Crystal record: Y3Au2Mg3 (P-62m)

This crystal was derived from Y3Au2Ag3 (P-62m) by replacing Ag by Mg.

How was it computed?
r2SCAN: meta-GGA DFT (VASP), gave the structure
PBEsol: plane-wave DFT (VASP), relaxed for itself
PET-OMat-S: machine-learned potential, relaxed for itself
SG4: plane-wave DFT (VASP), relaxed for itself

Computing times, on virtual CPUs of a shared AMD EPYC server
Method | k-points | One run
r2SCAN (VASP) | 6×6×9 | 3.8 min on 2 CPUs
PBEsol (VASP) | 6×6×9 | 2.3 min on 1 CPU
SG4 (VASP) | 6×6×9 | 2.5 min on 1 CPU
PET-OMat-S | n/a | under 1 s on 1 CPU
One run is the wall time to compute the 8-atom cell from scratch, at fixed geometry with those k-points, plus any analysis of its bands, orbitals and charges, which differs between methods.

SG4 is a GGA for solids, built on the semiclassical atom's expansion to fourth order. The density of states is a broadened average over interpolated bands, and can be 20% or more from the value at the Fermi level itself.

What does the calculation predict?
Property | Method and value
Formation energy (eV/atom) | r2SCAN gives −0.546, PBEsol gives −0.505, PET-OMat-S gives −0.511, SG4 gives −0.484
Volume per atom (Å³) | r2SCAN gives 24.86, PBEsol gives 24.13, PET-OMat-S gives 24.97, SG4 gives 24.21
Bulk modulus (GPa) | PET-OMat-S gives 58
Density of states at E_F (states/eV per atom) | r2SCAN gives 0.82, PBEsol gives 0.84, SG4 gives 0.85

It has no band gap in r2SCAN.

What is known of its stability?
At 0 K, PET-OMat-S finds no imaginary vibration in a supercell of 16 atoms.

Where are the atoms?
{"space_group": "P-62m (No. 189)", "abc_angstrom": [7.855, 7.855, 3.723], "angles": [90, 90, 120], "sites": [["Y", "3f", 0, 0.5774, 0], ["Mg", "3g", 0, 0.2288, 0.5], ["Au", "2d", 0.3333, 0.6667, 0.5]]}